Computed properties of Cr2SiTe6 (P-3m1)

The starting structure is that of CrTe2 (P-3m1), with 1/3 of the Cr replaced by Si in one ordered arrangement.

Method
We optimised the atoms and lattice with plane-wave rev-vdW-DF2 in VASP, keeping the symmetry.

Computing times, on virtual CPUs of a shared server
Method | k-points | One run
rev-vdW-DF2 (VASP) | 9×9×2 | 4.7 min on 8 CPUs
One run is the wall time to compute the 9-atom cell from scratch, at fixed geometry with those k-points, plus any analysis of its bands, orbitals and charges, which differs between methods.

The density of states is a broadened average over interpolated bands, and can be 20% or more from the value at the Fermi level itself. The spins were started parallel, and another order may lie lower. The k-mesh alone can make changes of about 3% in the density of states, so its trend here is hardly resolved.

Structure
The crystal is trigonal (P-3m1). Its primitive cell in extended XYZ format, in Å:
9
Lattice="3.8143 0 0 -1.9072 3.3033 0 0 0 18.5232" pbc="T T T"
Si 0 0 9.262
Cr 0 0 3.024
Cr 0 0 15.499
Te 0 2.202 1.472
Te 1.907 1.101 4.551
Te 0 2.202 7.637
Te 1.907 1.101 10.886
Te 0 2.202 13.972
Te 1.907 1.101 17.051

Properties
Formation energy (eV/atom): rev-vdW-DF2 gives −0.077
Density of states within 0.4 eV of E_F (states/eV per atom): rev-vdW-DF2 gives 0.52